Relaxed structures: Co3CuAl3

In Co3CuAl3, a fraction x of the Co atoms was replaced by Ir. Every composition used one cell of 14 atoms with 6 of these sites, and the atoms and the lattice relaxed.

Co3CuAl3 (Cm), spin-polarized, relaxed in PBEsol (doubtful):
{"group": "Cm", "cell": {"a": 4.591, "b": 2.656, "c": 14.19, "beta": 96.17}, "sites": [["Al", "2a", 0.0078, 0, 0.0187], ["Al", "2a", 0.281, 0, 0.8482], ["Al", "2a", 0.4301, 0, 0.2876], ["Co", "2a", 0.144, 0, 0.4298], ["Co", "2a", 0.2188, 0.5, 0.1523], ["Co", "2a", 0.3521, 0.5, 0.5602], ["Cu", "2a", 0.0662, 0.5, 0.7031]]}

Co3CuAl3 (Cm), spin-polarized, relaxed in r2SCAN (doubtful):
{"group": "Cm", "cell": {"a": 4.607, "b": 2.67, "c": 14.308, "beta": 96.19}, "sites": [["Al", "2a", 0.0075, 0, 0.0171], ["Al", "2a", 0.281, 0, 0.8495], ["Al", "2a", 0.4294, 0, 0.2853], ["Co", "2a", 0.1434, 0, 0.4297], ["Co", "2a", 0.2184, 0.5, 0.1502], ["Co", "2a", 0.3538, 0.5, 0.5625], ["Cu", "2a", 0.0666, 0.5, 0.7058]]}

Co5IrCu2Al6 (Pm), spin-polarized, relaxed in r2SCAN (doubtful):
{"group": "Pm", "cell": {"a": 4.628, "b": 2.716, "c": 14.39, "beta": 96.49}, "sites": [["Al", "1a", 0.0135, 0, 0.0132], ["Al", "1a", 0.2781, 0, 0.846], ["Al", "1a", 0.4271, 0, 0.2892], ["Al", "1b", 0.5031, 0.5, 0.0105], ["Al", "1b", 0.7789, 0.5, 0.8474], ["Al", "1b", 0.9364, 0.5, 0.292], ["Co", "1a", 0.145, 0, 0.4327], ["Co", "1a", 0.8511, 0, 0.563], ["Co", "1b", 0.2197, 0.5, 0.1501], ["Co", "1b", 0.3567, 0.5, 0.5638], ["Co", "1b", 0.6438, 0.5, 0.4313], ["Cu", "1a", 0.5643, 0, 0.7055], ["Cu", "1b", 0.0629, 0.5, 0.7044], ["Ir", "1a", 0.7193, 0, 0.1509]]}

Co3Ir3Cu2Al6 (Pm), spin-polarized, relaxed in r2SCAN (doubtful):
{"group": "Pm", "cell": {"a": 4.648, "b": 2.775, "c": 14.618, "beta": 96.87}, "sites": [["Al", "1a", 0.0142, 0, 0.0135], ["Al", "1a", 0.2746, 0, 0.8488], ["Al", "1a", 0.4267, 0, 0.2822], ["Al", "1b", 0.504, 0.5, 0.0105], ["Al", "1b", 0.7749, 0.5, 0.851], ["Al", "1b", 0.9403, 0.5, 0.2853], ["Co", "1b", 0.2218, 0.5, 0.1467], ["Co", "1b", 0.3582, 0.5, 0.5682], ["Co", "1b", 0.6471, 0.5, 0.429], ["Cu", "1a", 0.5596, 0, 0.7125], ["Cu", "1b", 0.0619, 0.5, 0.7121], ["Ir", "1a", 0.1532, 0, 0.4229], ["Ir", "1a", 0.7184, 0, 0.1482], ["Ir", "1a", 0.8451, 0, 0.569]]}

CoIr5Cu2Al6 (Pm), spin-polarized, relaxed in r2SCAN (doubtful):
{"group": "Pm", "cell": {"a": 4.785, "b": 2.765, "c": 14.739, "beta": 96.36}, "sites": [["Al", "1a", 0.0016, 0, 0.0082], ["Al", "1a", 0.2817, 0, 0.8489], ["Al", "1a", 0.4295, 0, 0.2875], ["Al", "1b", 0.5015, 0.5, 0.0077], ["Al", "1b", 0.782, 0.5, 0.8489], ["Al", "1b", 0.9308, 0.5, 0.2866], ["Co", "1b", 0.6438, 0.5, 0.4286], ["Cu", "1a", 0.5694, 0, 0.7146], ["Cu", "1b", 0.0709, 0.5, 0.7135], ["Ir", "1a", 0.1447, 0, 0.4228], ["Ir", "1a", 0.7142, 0, 0.1474], ["Ir", "1a", 0.851, 0, 0.5683], ["Ir", "1b", 0.2165, 0.5, 0.1471], ["Ir", "1b", 0.3623, 0.5, 0.5698]]}

Ir3CuAl3 (Cm), relaxed in PBEsol:
{"group": "Cm", "cell": {"a": 4.794, "b": 2.761, "c": 14.818, "beta": 96.23}, "sites": [["Al", "2a", 0.0019, 0, 0.008], ["Al", "2a", 0.2838, 0, 0.8484], ["Al", "2a", 0.4277, 0, 0.2847], ["Cu", "2a", 0.0723, 0.5, 0.715], ["Ir", "2a", 0.1409, 0, 0.4241], ["Ir", "2a", 0.2153, 0.5, 0.1468], ["Ir", "2a", 0.358, 0.5, 0.5729]]}

Ir3CuAl3 (Cm), relaxed in r2SCAN:
{"group": "Cm", "cell": {"a": 4.806, "b": 2.769, "c": 14.832, "beta": 96.24}, "sites": [["Al", "2a", 0.002, 0, 0.0079], ["Al", "2a", 0.2839, 0, 0.8492], ["Al", "2a", 0.4276, 0, 0.2844], ["Cu", "2a", 0.0724, 0.5, 0.7157], ["Ir", "2a", 0.1408, 0, 0.4232], ["Ir", "2a", 0.2152, 0.5, 0.1465], ["Ir", "2a", 0.3581, 0.5, 0.573]]}
